Computed properties of V2PtC (R3m)

V2PtC was modelled from V2IrC (R3m) by replacing Ir by Pt.

Structure relaxed by r2SCAN in our DFT code. Relaxed separately: the hybrid HSE06 (our DFT code), PBEsol (our DFT code) and the machine-learned potential PET-OMat-S.

Computing times, on virtual CPUs of a shared AMD EPYC server
Method | k-points | One run
r2SCAN (our DFT code) | 15×15×15 | 1.7 min on 1 CPU
r2SCAN (VASP) | 15×15×15 | not given
PBEsol (our DFT code) | 15×15×15 | 67 s on 1 CPU
MS2 (VASP) | 15×15×15 | not given
r2SCAN-L (VASP) | 15×15×15 | not given
HSE06 (our DFT code) | 12×12×12 | 74 s on 8 CPUs
RPA@PBEsol (VASP) | n/a | not given
PET-OMat-S | n/a | under 1 s on 1 CPU
One run is the wall time to compute the 4-atom cell from scratch, at fixed geometry with those k-points, plus any analysis of its bands, orbitals and charges, which differs between methods. The RPA's time for a cell covers about twenty starts of its program, on the primitive cell and several k-meshes, which count as one run.

The formation energy's elemental references include diamond-cubic C. The Fermi velocity is from interpolated bands, which at times puts it 10 to 20% too low. HSE06 tends to make a metal's bands too wide and its moments too large, so a GGA is often nearer to measurement. The density of states is a broadened average over interpolated bands, and can be 20% or more from the value at the Fermi level itself.

The crystal is trigonal (R3m). Its primitive cell in fractional coordinates:
a, b, c = 2.875, 2.875, 6.746 Å; α, β, γ = 102.3°, 90°, 60°
C 0.3914 0.2171 0.8257
V 0.0012 0.9975 0.9963
V 0.7815 0.4369 0.6554
Pt 0.5594 0.8812 0.3219

Property | r2SCAN | HSE06 | PBEsol | PET-OMat-S
Formation energy (eV/atom) | −0.647 | −0.680 | −0.614 | −0.585
Volume per atom (Å³) | 11.70 | 11.48 | 11.50 | 11.93
Bulk modulus (GPa) | n/a | 275 | 264 | 223
Density of states at E_F (states/eV per atom) | 0.69 | 0.52 | 0.70 | n/a
Shear modulus (GPa) | n/a | 129 | 128 | 104
Debye temperature from elasticity (K) | n/a | 502 | 498 | 453
Highest phonon at Γ (cm⁻¹) | 718 | 733 | 746 | 718
Mean Fermi velocity (10⁵ m/s) | 3.1 | 3.9 | 3.1 | n/a

It has no band gap in r2SCAN, and the states at the Fermi level are mainly V d. It has none in HSE06 either.

At 0 K, r2SCAN finds no imaginary vibration at the zone centre. The RPA's numerical error is about 5 meV per atom in a crystal with a clear gap and 15 in one without (40 in a magnetic metal), or at times three times that, so it doesn't resolve smaller differences. In RPA@PBEsol (VASP), at the r2SCAN geometry and so with some strain energy, this crystal's formation energy from the elements is −0.571 eV/atom.